Relaxed structures: CaHgCl2

Shear strain was applied to CaHgCl2 between [0001] and [11-20]. The strain is the decrease of the right angle between them, in hundredths of a radian. Indices refer to the conventional cell of the ordered crystal (R-3m). Only the atoms relaxed in the strained cells.

CaHgCl2 (R-3m), relaxed in PBEsol:
{"group": "R-3m", "cell": {"a": 4.009, "c": 27.595}, "sites": [["Ca", "3a", 0, 0, 0], ["Cl", "6c", 0, 0, 0.282], ["Hg", "3b", 0, 0, 0.5]]}

CaHgCl2 (R-3m), relaxed in r2SCAN+SOC:
{"group": "R-3m", "cell": {"a": 4.054, "c": 27.688}, "sites": [["Ca", "3a", 0, 0, 0], ["Cl", "6c", 0, 0, 0.282], ["Hg", "3b", 0, 0, 0.5]]}

CaHgCl2 (R-3m), +1.12% shear strain between [0001] and [11-20], relaxed in r2SCAN:
{"group": "P-1", "cell": {"a": 4.057, "b": 4.057, "c": 9.508, "alpha": 89.69, "beta": 78.0, "gamma": 60.0}, "sites": [["Ca", "1a", 0, 0, 0], ["Cl", "2i", 0.432, 0.2859, 0.8463], ["Hg", "1g", 0, 0.5, 0.5]]}

CaHgCl2 (R-3m), +1.12% shear strain between [0001] and [11-20], relaxed in PBEsol:
{"group": "P-1", "cell": {"a": 4.009, "b": 4.009, "c": 9.469, "alpha": 78.1, "beta": 89.69, "gamma": 60.0}, "sites": [["Ca", "1a", 0, 0, 0], ["Cl", "2i", 0.2859, 0.432, 0.8462], ["Hg", "1f", 0.5, 0, 0.5]]}

CaHgCl2 (R-3m), +1.12% shear strain between [0001] and [11-20], relaxed in r2SCAN+SOC:
{"group": "P-1", "cell": {"a": 4.053, "b": 4.053, "c": 9.501, "alpha": 89.69, "beta": 78.0, "gamma": 60.0}, "sites": [["Ca", "1a", 0, 0, 0], ["Cl", "2i", 0.4322, 0.2858, 0.846], ["Hg", "1g", 0, 0.5, 0.5]]}

CaHgCl2 (R-3m), +2.25% shear strain between [0001] and [11-20], relaxed in r2SCAN:
{"group": "P-1", "cell": {"a": 4.057, "b": 4.057, "c": 9.486, "alpha": 89.37, "beta": 78.29, "gamma": 60.0}, "sites": [["Ca", "1a", 0, 0, 0], ["Cl", "2i", 0.4282, 0.2897, 0.8463], ["Hg", "1g", 0, 0.5, 0.5]]}

CaHgCl2 (R-3m), +2.25% shear strain between [0001] and [11-20], relaxed in PBEsol:
{"group": "P-1", "cell": {"a": 4.009, "b": 4.009, "c": 9.447, "alpha": 78.39, "beta": 89.37, "gamma": 60.0}, "sites": [["Ca", "1a", 0, 0, 0], ["Cl", "2i", 0.2898, 0.4282, 0.8462], ["Hg", "1f", 0.5, 0, 0.5]]}

CaHgCl2 (R-3m), +2.25% shear strain between [0001] and [11-20], relaxed in r2SCAN+SOC:
{"group": "P-1", "cell": {"a": 4.053, "b": 4.053, "c": 9.479, "alpha": 89.37, "beta": 78.3, "gamma": 60.0}, "sites": [["Ca", "1a", 0, 0, 0], ["Cl", "2i", 0.4284, 0.2896, 0.846], ["Hg", "1g", 0, 0.5, 0.5]]}

CaHgCl2 (R-3m), +3.38% shear strain between [0001] and [11-20], relaxed in r2SCAN:
{"group": "P-1", "cell": {"a": 4.057, "b": 4.057, "c": 9.465, "alpha": 89.06, "beta": 78.59, "gamma": 60.01}, "sites": [["Ca", "1a", 0, 0, 0], ["Cl", "2i", 0.4244, 0.2936, 0.8463], ["Hg", "1g", 0, 0.5, 0.5]]}

CaHgCl2 (R-3m), +3.38% shear strain between [0001] and [11-20], relaxed in PBEsol:
{"group": "P-1", "cell": {"a": 4.009, "b": 4.009, "c": 9.426, "alpha": 78.69, "beta": 89.06, "gamma": 60.01}, "sites": [["Ca", "1a", 0, 0, 0], ["Cl", "2i", 0.2937, 0.4243, 0.8462], ["Hg", "1f", 0.5, 0, 0.5]]}

CaHgCl2 (R-3m), +3.38% shear strain between [0001] and [11-20], relaxed in r2SCAN+SOC:
{"group": "P-1", "cell": {"a": 4.053, "b": 4.053, "c": 9.457, "alpha": 89.06, "beta": 78.59, "gamma": 60.01}, "sites": [["Ca", "1a", 0, 0, 0], ["Cl", "2i", 0.4246, 0.2935, 0.846], ["Hg", "1g", 0, 0.5, 0.5]]}
